Relaxed structures: Hf4CN3

Hydrostatic pressure was applied to Hf4CN3. The atoms and the lattice relaxed at each pressure.

Hf4CN3 (I4/mmm), at 4 GPa, relaxed in r2SCAN (VASP):
{"group": "I4/mmm", "cell": {"a": 4.517, "c": 9.067}, "sites": [["C", "2b", 0, 0, 0.5], ["Hf", "4c", 0, 0.5, 0], ["Hf", "4e", 0, 0, 0.2552], ["N", "2a", 0, 0, 0], ["N", "4d", 0, 0.5, 0.25]]}

Hf4CN3 (I4/mmm), at 4 GPa, relaxed in PBEsol (VASP):
{"group": "I4/mmm", "cell": {"a": 4.496, "c": 9.016}, "sites": [["C", "2b", 0, 0, 0.5], ["Hf", "4c", 0, 0.5, 0], ["Hf", "4e", 0, 0, 0.2537], ["N", "2a", 0, 0, 0], ["N", "4d", 0, 0.5, 0.25]]}

Hf4CN3 (I4/mmm), at 8 GPa, relaxed in r2SCAN (VASP):
{"group": "I4/mmm", "cell": {"a": 4.498, "c": 9.026}, "sites": [["C", "2b", 0, 0, 0.5], ["Hf", "4c", 0, 0.5, 0], ["Hf", "4e", 0, 0, 0.2549], ["N", "2a", 0, 0, 0], ["N", "4d", 0, 0.5, 0.25]]}

Hf4CN3 (I4/mmm), at 8 GPa, relaxed in PBEsol (VASP):
{"group": "I4/mmm", "cell": {"a": 4.476, "c": 8.976}, "sites": [["C", "2b", 0, 0, 0.5], ["Hf", "4c", 0, 0.5, 0], ["Hf", "4e", 0, 0, 0.2535], ["N", "2a", 0, 0, 0], ["N", "4d", 0, 0.5, 0.25]]}

Hf4CN3 (I4/mmm), at 12 GPa, relaxed in r2SCAN (VASP):
{"group": "I4/mmm", "cell": {"a": 4.479, "c": 8.987}, "sites": [["C", "2b", 0, 0, 0.5], ["Hf", "4c", 0, 0.5, 0], ["Hf", "4e", 0, 0, 0.2546], ["N", "2a", 0, 0, 0], ["N", "4d", 0, 0.5, 0.25]]}

Hf4CN3 (I4/mmm), at 12 GPa, relaxed in PBEsol (VASP):
{"group": "I4/mmm", "cell": {"a": 4.458, "c": 8.938}, "sites": [["C", "2b", 0, 0, 0.5], ["Hf", "4c", 0, 0.5, 0], ["Hf", "4e", 0, 0, 0.2532], ["N", "2a", 0, 0, 0], ["N", "4d", 0, 0.5, 0.25]]}

Hf4CN3 (I4/mmm), at 16 GPa, relaxed in r2SCAN (VASP):
{"group": "I4/mmm", "cell": {"a": 4.462, "c": 8.95}, "sites": [["C", "2b", 0, 0, 0.5], ["Hf", "4c", 0, 0.5, 0], ["Hf", "4e", 0, 0, 0.2543], ["N", "2a", 0, 0, 0], ["N", "4d", 0, 0.5, 0.25]]}

Hf4CN3 (I4/mmm), at 16 GPa, relaxed in PBEsol (VASP):
{"group": "I4/mmm", "cell": {"a": 4.441, "c": 8.902}, "sites": [["C", "2b", 0, 0, 0.5], ["Hf", "4c", 0, 0.5, 0], ["Hf", "4e", 0, 0, 0.253], ["N", "2a", 0, 0, 0], ["N", "4d", 0, 0.5, 0.25]]}
